Relaxed structures: NbW2SnS8

In NbW2SnS8, one W atom in 6 (site 2 of 2) was replaced by Cr, In or Bi. All runs used one cell of 36 atoms, in which the atoms and the lattice relaxed.

NbW2SnS8 (P3m1), relaxed in r2SCAN+rVV10:
{"group": "P3m1", "cell": {"a": 3.31, "c": 24.642}, "sites": [["Nb", "1c", "2/3", "1/3", 0.1257], ["S", "1b", "1/3", "2/3", 0.0625], ["S", "1b", "1/3", "2/3", 0.1893], ["S", "1b", "1/3", "2/3", 0.562], ["S", "1b", "1/3", "2/3", 0.6851], ["S", "1c", "2/3", "1/3", 0.3136], ["S", "1c", "2/3", "1/3", 0.4366], ["S", "1c", "2/3", "1/3", 0.8088], ["S", "1c", "2/3", "1/3", 0.9421], ["Sn", "1b", "1/3", "2/3", 0.8756], ["W", "1b", "1/3", "2/3", 0.3751], ["W", "1c", "2/3", "1/3", 0.6235]]}

NbW2SnS8 (P3m1), relaxed in rVV10:
{"group": "P3m1", "cell": {"a": 3.357, "c": 24.579}, "sites": [["Nb", "1c", "2/3", "1/3", 0.1253], ["S", "1b", "1/3", "2/3", 0.0613], ["S", "1b", "1/3", "2/3", 0.1898], ["S", "1b", "1/3", "2/3", 0.5612], ["S", "1b", "1/3", "2/3", 0.6863], ["S", "1c", "2/3", "1/3", 0.3125], ["S", "1c", "2/3", "1/3", 0.4375], ["S", "1c", "2/3", "1/3", 0.8074], ["S", "1c", "2/3", "1/3", 0.944], ["Sn", "1b", "1/3", "2/3", 0.8759], ["W", "1b", "1/3", "2/3", 0.375], ["W", "1c", "2/3", "1/3", 0.6237]]}

Cr substituting for W (site 2 of 2) in NbW2SnS8 (P3m1), 1 in 6, spin-polarized, relaxed in r2SCAN+rVV10:
{"group": "P31m", "cell": {"a": 5.743, "c": 24.611}, "sites": [["Cr", "1a", 0, 0, 0.6235], ["Nb", "1a", 0, 0, 0.1265], ["Nb", "2b", "1/3", "2/3", 0.1265], ["S", "1a", 0, 0, 0.3147], ["S", "1a", 0, 0, 0.4378], ["S", "1a", 0, 0, 0.8071], ["S", "1a", 0, 0, 0.9403], ["S", "2b", "1/3", "2/3", 0.3147], ["S", "2b", "1/3", "2/3", 0.4379], ["S", "2b", "1/3", "2/3", 0.807], ["S", "2b", "1/3", "2/3", 0.9403], ["S", "3c", 0, 0.3271, 0.5635], ["S", "3c", 0, 0.3272, 0.6836], ["S", "3c", 0, 0.3333, 0.1902], ["S", "3c", 0, 0.3333, 0.0628], ["Sn", "3c", 0, 0.3333, 0.8738], ["W", "2b", "1/3", "2/3", 0.6235], ["W", "3c", 0, 0.3334, 0.3763]]}

Cr substituting for W (site 2 of 2) in NbW2SnS8 (P3m1), 1 in 6, spin-polarized, relaxed in rVV10:
{"group": "P31m", "cell": {"a": 5.808, "c": 24.49}, "sites": [["Cr", "1a", 0, 0, 0.6239], ["Nb", "1a", 0, 0, 0.1253], ["Nb", "2b", "1/3", "2/3", 0.1253], ["S", "1a", 0, 0, 0.3132], ["S", "1a", 0, 0, 0.4387], ["S", "1a", 0, 0, 0.8061], ["S", "1a", 0, 0, 0.9432], ["S", "2b", "1/3", "2/3", 0.3132], ["S", "2b", "1/3", "2/3", 0.4388], ["S", "2b", "1/3", "2/3", 0.8059], ["S", "2b", "1/3", "2/3", 0.9431], ["S", "3c", 0, 0.3248, 0.5629], ["S", "3c", 0, 0.3249, 0.685], ["S", "3c", 0, 0.3333, 0.19], ["S", "3c", 0, 0.3333, 0.061], ["Sn", "3c", 0, 0.3333, 0.8747], ["W", "2b", "1/3", "2/3", 0.6239], ["W", "3c", 0, 0.3334, 0.376]]}

In substituting for W (site 2 of 2) in NbW2SnS8 (P3m1), 1 in 6, relaxed in r2SCAN+rVV10:
{"group": "P31m", "cell": {"a": 5.816, "c": 24.614}, "sites": [["In", "1a", 0, 0, 0.6237], ["Nb", "1a", 0, 0, 0.1262], ["Nb", "2b", "1/3", "2/3", 0.1261], ["S", "1a", 0, 0, 0.3141], ["S", "1a", 0, 0, 0.4363], ["S", "1a", 0, 0, 0.8091], ["S", "1a", 0, 0, 0.942], ["S", "2b", "1/3", "2/3", 0.314], ["S", "2b", "1/3", "2/3", 0.436], ["S", "2b", "1/3", "2/3", 0.8097], ["S", "2b", "1/3", "2/3", 0.9424], ["S", "3c", 0, 0.3333, 0.0635], ["S", "3c", 0, 0.3334, 0.1892], ["S", "3c", 0, 0.3671, 0.5594], ["S", "3c", 0, 0.3689, 0.686], ["Sn", "3c", 0, 0.3335, 0.8759], ["W", "2b", "1/3", "2/3", 0.6224], ["W", "3c", 0, 0.3334, 0.3751]]}

In substituting for W (site 2 of 2) in NbW2SnS8 (P3m1), 1 in 6, relaxed in rVV10:
{"group": "P31m", "cell": {"a": 5.905, "c": 24.504}, "sites": [["In", "1a", 0, 0, 0.6241], ["Nb", "1a", 0, 0, 0.1256], ["Nb", "2b", "1/3", "2/3", 0.1256], ["S", "1a", 0, 0, 0.3127], ["S", "1a", 0, 0, 0.4371], ["S", "1a", 0, 0, 0.8074], ["S", "1a", 0, 0, 0.9438], ["S", "2b", "1/3", "2/3", 0.3126], ["S", "2b", "1/3", "2/3", 0.4367], ["S", "2b", "1/3", "2/3", 0.8083], ["S", "2b", "1/3", "2/3", 0.9443], ["S", "3c", 0, 0.3333, 0.0622], ["S", "3c", 0, 0.3334, 0.1896], ["S", "3c", 0, 0.3691, 0.5588], ["S", "3c", 0, 0.3704, 0.6879], ["Sn", "3c", 0, 0.3335, 0.8761], ["W", "2b", "1/3", "2/3", 0.6232], ["W", "3c", 0, 0.3333, 0.3748]]}

Bi substituting for W (site 2 of 2) in NbW2SnS8 (P3m1), 1 in 6, relaxed in r2SCAN+rVV10:
{"group": "P31m", "cell": {"a": 5.866, "c": 24.542}, "sites": [["Bi", "1a", 0, 0, 0.6236], ["Nb", "1a", 0, 0, 0.1262], ["Nb", "2b", "1/3", "2/3", 0.1262], ["S", "1a", 0, 0, 0.314], ["S", "1a", 0, 0, 0.436], ["S", "1a", 0, 0, 0.8091], ["S", "1a", 0, 0, 0.942], ["S", "2b", "1/3", "2/3", 0.3139], ["S", "2b", "1/3", "2/3", 0.4356], ["S", "2b", "1/3", "2/3", 0.8098], ["S", "2b", "1/3", "2/3", 0.9424], ["S", "3c", 0, 0.3333, 0.0638], ["S", "3c", 0, 0.3333, 0.1891], ["S", "3c", 0, 0.3842, 0.559], ["S", "3c", 0, 0.386, 0.6866], ["Sn", "3c", 0, 0.3334, 0.876], ["W", "2b", "1/3", "2/3", 0.6226], ["W", "3c", 0, 0.3333, 0.3749]]}

Bi substituting for W (site 2 of 2) in NbW2SnS8 (P3m1), 1 in 6, relaxed in rVV10:
{"group": "P31m", "cell": {"a": 5.953, "c": 24.438}, "sites": [["Bi", "1a", 0, 0, 0.624], ["Nb", "1a", 0, 0, 0.1257], ["Nb", "2b", "1/3", "2/3", 0.1256], ["S", "1a", 0, 0, 0.3127], ["S", "1a", 0, 0, 0.4368], ["S", "1a", 0, 0, 0.8076], ["S", "1a", 0, 0, 0.9439], ["S", "2b", "1/3", "2/3", 0.3125], ["S", "2b", "1/3", "2/3", 0.4362], ["S", "2b", "1/3", "2/3", 0.8086], ["S", "2b", "1/3", "2/3", 0.9444], ["S", "3c", 0, 0.3333, 0.0624], ["S", "3c", 0, 0.3334, 0.1895], ["S", "3c", 0, 0.3857, 0.5583], ["S", "3c", 0, 0.3873, 0.6883], ["Sn", "3c", 0, 0.3334, 0.8764], ["W", "2b", "1/3", "2/3", 0.6232], ["W", "3c", 0, 0.3332, 0.3745]]}
